Relaxed structures: MgZrH3

In MgZrH3, every Zr atom was replaced by Ti or Hf. Each began in the structure of MgZrH3, and the atoms and the lattice relaxed within its symmetry.

MgTiH3 (Cmcm), held on the lattice of MgZrH3, relaxed in PBEsol (VASP):
{"group": "Cmcm", "cell": {"a": 3.217, "b": 12.154, "c": 5.255}, "sites": [["H", "4c", 0, 0.4589, 0.25], ["H", "8f", 0, 0.1938, 0.5314], ["Mg", "4c", 0, 0.0631, 0.25], ["Ti", "4c", 0, 0.305, 0.25]]}
